PbMnC2O6 (R-3m)

PbMnC2O6 was derived from SrFeC2O6 (R-3m) by replacing Sr by Pb, then replacing Fe by Mn.

VASP relaxed the cell in r2SCAN, with PBE PAW potentials (C, O, Mn_pv, Pb_d), a 520 eV cutoff, Gaussian smearing of 0.1 eV. That geometry also served for the hybrid HSE06 (VASP). A copy was also relaxed with PBEsol (Quantum ESPRESSO).

Computing times, on virtual CPUs of a shared Intel Xeon server
Method | k-points | One run
r2SCAN (VASP) | 7×7×7 | not given
r2SCAN (GPAW) | 7×7×7 | 14 min on 8 CPUs
PBEsol (Quantum ESPRESSO) | 7×7×7 | not given
HSE06 (VASP) | 6×6×6 | not given
PBEsol+DMFT (w2dynamics) | 8×8×8 | not given
One run is the wall time to compute the 10-atom cell from scratch, at fixed geometry with those k-points, plus any analysis of its bands, orbitals and charges, which differs between methods. HSE06 (VASP) takes its exact exchange from every second k-point along each axis. DMFT's k-points and times are for primitive cells, which can have fewer atoms, and one run covers its bands and all the iterations of its loop.

A machine-learned potential finds that this structure, once disturbed, distorts and gains at least 42 meV per atom. Spin-orbit coupling is left out of the properties listed below, though the crystal holds Pb. The formation energy's elemental references include diamond-cubic C and antiferromagnetic fcc Mn. The spins were started parallel, and another order may lie lower.

The crystal is trigonal (R-3m). Its primitive cell in POSCAR format:
PbMnC2O6
1.0
2.5175 1.4535 5.5756
-2.5175 1.4535 5.5756
0 -2.907 5.5756
C O Mn Pb
2 6 1 1
Direct
0.2471 0.2471 0.2471
0.7529 0.7529 0.7529
0.3966 0.9539 0.3966
0.6034 0.0461 0.6034
0.3966 0.3966 0.9539
0.6034 0.6034 0.0461
0.9539 0.3966 0.3966
0.0461 0.6034 0.6034
0.5 0.5 0.5
0 0 0

Property | r2SCAN | HSE06 | PBEsol
Band gap (eV) | 1.47 | 2.97 | 0.70
Formation energy (eV/atom) | −1.597 | n/a | −1.409
Spin moment per atom (μB) | 0.50 | 0.50 | 0.50
Volume per atom (Å³) | 12.24 | n/a | 12.04

In r2SCAN the valence edge is mainly Mn d and O p; the conduction edge is mainly Pb p. In GPAW, r2SCAN gives a band gap of 1.30 eV. Dynamical mean-field theory (PBEsol+DMFT in w2dynamics; U = 6.8 eV and J = 0.76 eV on Mn d; a static U of 8 eV on O p) describes the paramagnet at 600 K. Such results depend on U and J, and a gap is typically 0.6 eV off. The paramagnet is an insulator, whose states are 68% Mn d just below the gap and 0% just above. It has a gap of about 3.1 eV and unscreened d moments of up to 4.8 μB.

At 0 K, the machine-learned potential SevenNet-l3i5 finds it unstable, with imaginary vibration at the zone centre (down to 167i cm⁻¹).